Crystal record: Cs2Sn2Cl5I (Amm2)

The starting structure is a calculated one, made by putting other elements into a structure from the Materials Project or the Crystallography Open Database and relaxing it with the learned potential PET-OMat.

We optimised the atoms and lattice with plane-wave HSE06 in our DFT code, keeping the symmetry. For comparison we relaxed it with r2SCAN (our DFT code) and the machine-learned potential MACE-MPA-0.

Computing times, on virtual CPUs of a shared Intel Xeon server
Method | k-points | One run
HSE06 (our DFT code) | 3×2×2 | 3.1 min on 1 CPU
r2SCAN (our DFT code) | 5×3×3 | 2.4 min on 1 CPU
mBEEF (VASP) | 5×3×3 | not given
M06-2X (VASP) | 3×2×2 | not given
MACE-MPA-0 | n/a | under 1 s on 1 CPU
One run is the wall time to compute the 10-atom cell from scratch, at fixed geometry with those k-points, plus any analysis of its bands, orbitals and charges, which differs between methods. Semilocal runs correct the energies, forces and stresses of HSE06 (our DFT code) for a coarse k-mesh, and a single run's time leaves them out.

Spin-orbit coupling is left out of the properties listed below, though the crystal holds I. The formation energy's elemental references include the I2 molecule. The HSE06 k-mesh is coarse, which can put its gap about 0.05 eV off.

The crystal is orthorhombic (Amm2). Its primitive cell in fractional coordinates:
a, b, c = 5.619, 8.282, 8.282 Å; α, β, γ = 92.17°, 90°, 90°
Cl 0.5 0.1964 0.1964
Cl 0 0.4491 0.0173
Cl 0 0.0173 0.4491
Cl 0.5 0.6534 0.2505
Cl 0.5 0.2505 0.6534
Sn 0.5 0.4658 0.0011
Sn 0.5 0.0011 0.4658
I 0.5 0.763 0.763
Cs 0 0.0042 0.0042
Cs 0 0.4668 0.4668

Property | HSE06 | r2SCAN | MACE-MPA-0
Band gap (eV) | 1.94 | 1.45 | n/a
Formation energy (eV/atom) | −1.442 | −1.565 | −1.496
Volume per atom (Å³) | 38.52 | 37.66 | 38.75
Harmonic-mean electron mass (m_e) | n/a | 0.270 | n/a

In HSE06 the gap is direct. M06-2X typically makes a semiconductor's gap 2.3 eV too wide. The hybrid M06-2X in the program VASP disagrees on the band gap, giving 4.15 eV. PBEsol in our DFT code disagrees on the band gap, giving 0.84 eV.

At 0 K, HSE06 finds it unstable, with imaginary vibration at the zone centre (down to 93i cm⁻¹), though PBEsol in our DFT code finds no imaginary vibration at the zone centre.